Relaxed structures: ScNi4Cu

In ScNi4Cu, every Sc atom was replaced by Ti, Y or La. Each began in the structure of ScNi4Cu, and the atoms and the lattice relaxed within its symmetry.

ScNi4Cu (F-43m), relaxed in TM (VASP):
{"group": "F-43m", "cell": {"a": 6.636}, "sites": [["Cu", "4c", 0.25, 0.25, 0.25], ["Ni", "16e", 0.1241, 0.1241, 0.6241], ["Sc", "4a", 0, 0, 0]]}

TiNi4Cu (F-43m), relaxed in LDA (VASP):
{"group": "F-43m", "cell": {"a": 6.442}, "sites": [["Cu", "4c", 0.25, 0.25, 0.25], ["Ni", "16e", 0.1245, 0.1245, 0.6245], ["Ti", "4a", 0, 0, 0]]}

TiNi4Cu (F-43m), relaxed in TM (VASP):
{"group": "F-43m", "cell": {"a": 6.52}, "sites": [["Cu", "4c", 0.25, 0.25, 0.25], ["Ni", "16e", 0.1245, 0.1245, 0.6245], ["Ti", "4a", 0, 0, 0]]}

YNi4Cu (F-43m), relaxed in PBEsol (our DFT code):
{"group": "F-43m", "cell": {"a": 6.77}, "sites": [["Cu", "4c", 0.25, 0.25, 0.25], ["Ni", "16e", 0.1239, 0.1239, 0.6239], ["Y", "4a", 0, 0, 0]]}

YNi4Cu (F-43m), relaxed in LDA (VASP):
{"group": "F-43m", "cell": {"a": 6.696}, "sites": [["Cu", "4c", 0.25, 0.25, 0.25], ["Ni", "16e", 0.1239, 0.1239, 0.6239], ["Y", "4a", 0, 0, 0]]}

YNi4Cu (F-43m), relaxed in TM (VASP):
{"group": "F-43m", "cell": {"a": 6.779}, "sites": [["Cu", "4c", 0.25, 0.25, 0.25], ["Ni", "16e", 0.1238, 0.1238, 0.6238], ["Y", "4a", 0, 0, 0]]}

YNi4Cu (F-43m), relaxed in HISS (our DFT code):
{"group": "F-43m", "cell": {"a": 6.804}, "sites": [["Cu", "4c", 0.25, 0.25, 0.25], ["Ni", "16e", 0.1236, 0.1236, 0.6236], ["Y", "4a", 0, 0, 0]]}

YNi4Cu (F-43m), relaxed in HSE06 (our DFT code):
{"group": "F-43m", "cell": {"a": 6.822}, "sites": [["Cu", "4c", 0.25, 0.25, 0.25], ["Ni", "16e", 0.1236, 0.1236, 0.6236], ["Y", "4a", 0, 0, 0]]}

LaNi4Cu (F-43m), relaxed in r2SCAN (our DFT code):
{"group": "F-43m", "cell": {"a": 6.95}, "sites": [["Cu", "4c", 0.25, 0.25, 0.25], ["La", "4a", 0, 0, 0], ["Ni", "16e", 0.1233, 0.1233, 0.6233]]}

LaNi4Cu (F-43m), relaxed in LDA (VASP):
{"group": "F-43m", "cell": {"a": 6.828}, "sites": [["Cu", "4c", 0.25, 0.25, 0.25], ["La", "4a", 0, 0, 0], ["Ni", "16e", 0.1236, 0.1236, 0.6236]]}

LaNi4Cu (F-43m), relaxed in TM (VASP):
{"group": "F-43m", "cell": {"a": 6.908}, "sites": [["Cu", "4c", 0.25, 0.25, 0.25], ["La", "4a", 0, 0, 0], ["Ni", "16e", 0.1234, 0.1234, 0.6234]]}

LaNi4Cu (F-43m), relaxed in HISS (our DFT code):
{"group": "F-43m", "cell": {"a": 6.966}, "sites": [["Cu", "4c", 0.25, 0.25, 0.25], ["La", "4a", 0, 0, 0], ["Ni", "16e", 0.1232, 0.1232, 0.6232]]}

TiNi4Cu (F-43m), held on the lattice of ScNi4Cu, relaxed in r2SCAN (our DFT code):
{"group": "F-43m", "cell": {"a": 6.645}, "sites": [["Cu", "4c", 0.25, 0.25, 0.25], ["Ni", "16e", 0.1245, 0.1245, 0.6245], ["Ti", "4a", 0, 0, 0]]}

TiNi4Cu (F-43m), held on the lattice of ScNi4Cu, relaxed in PBEsol (our DFT code):
{"group": "F-43m", "cell": {"a": 6.619}, "sites": [["Cu", "4c", 0.25, 0.25, 0.25], ["Ni", "16e", 0.1245, 0.1245, 0.6245], ["Ti", "4a", 0, 0, 0]]}

TiNi4Cu (F-43m), held on the lattice of ScNi4Cu, relaxed in LDA (VASP):
{"group": "F-43m", "cell": {"a": 6.548}, "sites": [["Cu", "4c", 0.25, 0.25, 0.25], ["Ni", "16e", 0.1245, 0.1245, 0.6245], ["Ti", "4a", 0, 0, 0]]}

TiNi4Cu (F-43m), held on the lattice of ScNi4Cu, relaxed in TM (VASP):
{"group": "F-43m", "cell": {"a": 6.634}, "sites": [["Cu", "4c", 0.25, 0.25, 0.25], ["Ni", "16e", 0.1244, 0.1244, 0.6244], ["Ti", "4a", 0, 0, 0]]}

TiNi4Cu (F-43m), held on the lattice of ScNi4Cu, relaxed in HISS (our DFT code):
{"group": "F-43m", "cell": {"a": 6.642}, "sites": [["Cu", "4c", 0.25, 0.25, 0.25], ["Ni", "16e", 0.1246, 0.1246, 0.6246], ["Ti", "4a", 0, 0, 0]]}

TiNi4Cu (F-43m), held on the lattice of ScNi4Cu, relaxed in HSE06 (our DFT code):
{"group": "F-43m", "cell": {"a": 6.663}, "sites": [["Cu", "4c", 0.25, 0.25, 0.25], ["Ni", "16e", 0.1246, 0.1246, 0.6246], ["Ti", "4a", 0, 0, 0]]}
